Relaxed structures: YSi2

The outermost plane of Si on both faces of a (10-11) film of YSi2 was replaced by Ga, Ge or Sn. The film has 9 atoms in its cell. They relaxed, at the in-plane lattice that an earlier step gave it.

A (10-11) film of YSi2, about 8 Å thick, relaxed in PBEsol (our DFT code):
9
Lattice="4.0709 0 0 -2.0354 5.2501 0 0 0 19.0938" pbc="T T F"
Si 0 4.633 6.413
Si 0 0.397 7.091
Y 2.035 2.555 7.085
Si 0 1.661 9.148
Y 0 4.743 9.547
Si 2.035 2.575 9.946
Y 0 1.681 12.009
Si 2.035 3.839 12.003
Si 0 4.853 12.681

A (10-11) film of YSi2, about 8 Å thick, relaxed in N12 (VASP):
9
Lattice="4.0709 0 0 -2.0354 5.2501 0 0 0 19.0938" pbc="T T F"
Si 0 4.658 6.48
Y 2.035 2.56 7.121
Si 0 0.378 7.156
Si 0 1.685 9.144
Y 0 4.743 9.547
Si 2.035 2.55 9.95
Si 2.035 3.857 11.938
Y 0 1.675 11.972
Si 0 4.828 12.614

A (10-11) film of YSi2, about 8 Å thick, relaxed in r2SCAN (GPAW):
9
Lattice="4.0709 0 0 -2.0354 5.2501 0 0 0 19.0938" pbc="T T F"
Si 0 4.685 6.354
Si 0 0.418 7.074
Y 2.035 2.585 7.051
Si 0 1.664 9.15
Y 0 4.743 9.547
Si 2.035 2.571 9.944
Y 0 1.651 12.043
Si 2.035 3.817 12.02
Si 0 4.801 12.74

A (10-11) film of YSi2, about 8 Å thick, with Ga for the outermost Si, relaxed in PBEsol (our DFT code):
9
Lattice="4.0709 0 0 -2.0354 5.2501 0 0 0 19.2681" pbc="T T F"
Ga 0 4.503 6.394
Si 0 0.306 7.224
Y 2.035 2.491 7.167
Si 0 1.715 9.181
Y 0 4.743 9.634
Si 2.035 2.521 10.087
Si 2.035 3.929 12.044
Y 0 1.745 12.101
Ga 0 4.983 12.874

A (10-11) film of YSi2, about 8 Å thick, with Ga for the outermost Si, relaxed in N12 (VASP):
9
Lattice="4.0709 0 0 -2.0354 5.2501 0 0 0 19.2681" pbc="T T F"
Ga 0 4.523 6.402
Y 2.035 2.492 7.207
Si 0 0.301 7.297
Si 0 1.733 9.189
Y 0 4.743 9.634
Si 2.035 2.502 10.079
Si 2.035 3.935 11.971
Y 0 1.743 12.061
Ga 0 4.962 12.866

A (10-11) film of YSi2, about 8 Å thick, with Ga for the outermost Si, relaxed in r2SCAN (GPAW):
9
Lattice="4.0709 0 0 -2.0354 5.2501 0 0 0 19.2681" pbc="T T F"
Ga 0 4.55 6.315
Y 2.035 2.517 7.13
Si 0 0.33 7.21
Si 0 1.721 9.177
Y 0 4.743 9.634
Si 2.035 2.515 10.091
Y 0 1.719 12.139
Si 2.035 3.905 12.059
Ga 0 4.935 12.954

A (10-11) film of YSi2, about 8 Å thick, with Ge for the outermost Si, relaxed in PBEsol (our DFT code):
9
Lattice="4.0709 0 0 -2.0354 5.2501 0 0 0 19.2681" pbc="T T F"
Ge 0 4.612 6.349
Si 0 0.362 7.235
Y 2.035 2.521 7.18
Si 0 1.671 9.23
Y 0 4.743 9.634
Si 2.035 2.564 10.038
Si 2.035 3.874 12.033
Y 0 1.715 12.089
Ge 0 4.873 12.919

A (10-11) film of YSi2, about 8 Å thick, with Ge for the outermost Si, relaxed in N12 (VASP):
9
Lattice="4.0709 0 0 -2.0354 5.2501 0 0 0 19.2681" pbc="T T F"
Ge 0 4.66 6.332
Y 2.035 2.511 7.217
Si 0 0.309 7.334
Si 0 1.707 9.219
Y 0 4.743 9.634
Si 2.035 2.528 10.049
Si 2.035 3.927 11.934
Y 0 1.724 12.051
Ge 0 4.826 12.936

A (10-11) film of YSi2, about 8 Å thick, with Ge for the outermost Si, relaxed in r2SCAN (GPAW):
9
Lattice="4.0709 0 0 -2.0354 5.2501 0 0 0 19.2681" pbc="T T F"
Ge 0 4.66 6.292
Y 2.035 2.553 7.147
Si 0 0.388 7.213
Si 0 1.674 9.23
Y 0 4.743 9.634
Si 2.035 2.562 10.038
Y 0 1.683 12.122
Si 2.035 3.847 12.055
Ge 0 4.826 12.976

A (10-11) film of YSi2, about 8 Å thick, with Sn for the outermost Si, relaxed in PBEsol (our DFT code):
9
Lattice="4.0709 0 0 -2.0354 5.2501 0 0 0 19.2681" pbc="T T F"
Sn 0 4.699 5.931
Y 2.035 2.487 7.185
Si 0 0.255 7.373
Si 0 1.745 9.183
Y 0 4.743 9.634
Si 2.035 2.491 10.086
Si 2.035 3.98 11.895
Y 0 1.749 12.084
Sn 0 4.787 13.337

A (10-11) film of YSi2, about 8 Å thick, with Sn for the outermost Si, relaxed in N12 (VASP):
9
Lattice="4.0709 0 0 -2.0354 5.2501 0 0 0 19.2681" pbc="T T F"
Sn 0 4.727 5.969
Y 2.035 2.506 7.224
Si 0 0.266 7.418
Si 0 1.756 9.195
Y 0 4.743 9.634
Si 2.035 2.48 10.073
Si 2.035 3.97 11.85
Y 0 1.73 12.044
Sn 0 4.759 13.299

A (10-11) film of YSi2, about 8 Å thick, with Sn for the outermost Si, relaxed in r2SCAN (GPAW):
9
Lattice="4.0709 0 0 -2.0354 5.2501 0 0 0 19.2681" pbc="T T F"
Sn 0 4.767 5.855
Y 2.035 2.519 7.148
Si 0 0.269 7.354
Si 0 1.764 9.164
Y 0 4.743 9.634
Si 2.035 2.472 10.104
Si 2.035 3.966 11.914
Y 0 1.717 12.12
Sn 0 4.719 13.414
